Relaxed structures: NaAlSi

One point defect at a time was put into strained NaAlSi: Na vacancy; Si vacancy; Na interstitial. The perfect cell has 24 atoms. Its lattice was held, and the atoms relaxed.

A neutral Na vacancy in NaAlSi (Cmme), under -1% of biaxial strain in the (110) plane, 24-atom cell, relaxed in PBE (VASP):
{"group": "Fmm2", "cell": {"a": 11.574, "b": 11.779, "c": 14.55}, "sites": [["Al", "16e", 0.1235, 0.123, 0.9999], ["Al", "16e", 0.1242, 0.1243, 0.5024], ["Na", "4a", 0, 0, 0.1849], ["Na", "8b", 0.25, 0.25, 0.1828], ["Na", "8c", 0, 0.2402, 0.8137], ["Na", "8d", 0.2412, 0, 0.8136], ["Si", "4a", 0, 0, 0.3948], ["Si", "4a", 0, 0, 0.8919], ["Si", "8b", 0.25, 0.25, 0.3958], ["Si", "8c", 0, 0.2489, 0.1062], ["Si", "8d", 0.2496, 0, 0.1064]]}

A neutral Si vacancy in NaAlSi (Cmme), under -1% of biaxial strain in the (110) plane, 24-atom cell, relaxed in PBE (VASP):
{"group": "Fmm2", "cell": {"a": 11.574, "b": 11.779, "c": 14.55}, "sites": [["Al", "16e", 0.1216, 0.1233, 0.999], ["Al", "16e", 0.1259, 0.1256, 0.4999], ["Na", "4a", 0, 0, 0.1828], ["Na", "4a", 0, 0, 0.6789], ["Na", "8b", 0.25, 0.25, 0.1808], ["Na", "8c", 0, 0.2458, 0.3195], ["Na", "8d", 0.2475, 0, 0.3199], ["Si", "4a", 0, 0, 0.3961], ["Si", "8b", 0.25, 0.25, 0.3932], ["Si", "8c", 0, 0.2484, 0.6068], ["Si", "8d", 0.2494, 0, 0.1055]]}

A neutral Na interstitial in NaAlSi (Cmme), under -1% of biaxial strain in the (110) plane, 24-atom cell, relaxed in PBE (VASP):
{"group": "F222", "cell": {"a": 11.574, "b": 11.779, "c": 14.55}, "sites": [["Al", "4c", 0.25, 0.25, 0.25], ["Al", "4d", 0.25, 0.25, 0.75], ["Al", "8g", 0, 0, 0.2429], ["Al", "8i", 0.25, 0.0017, 0.25], ["Al", "8j", 0.0015, 0.25, 0.25], ["Na", "4a", 0, 0, 0], ["Na", "16k", 0.1218, 0.1206, 0.4304], ["Na", "16k", 0.1472, 0.151, 0.9255], ["Si", "16k", 0.1214, 0.1211, 0.6485], ["Si", "16k", 0.1267, 0.1272, 0.1424]]}
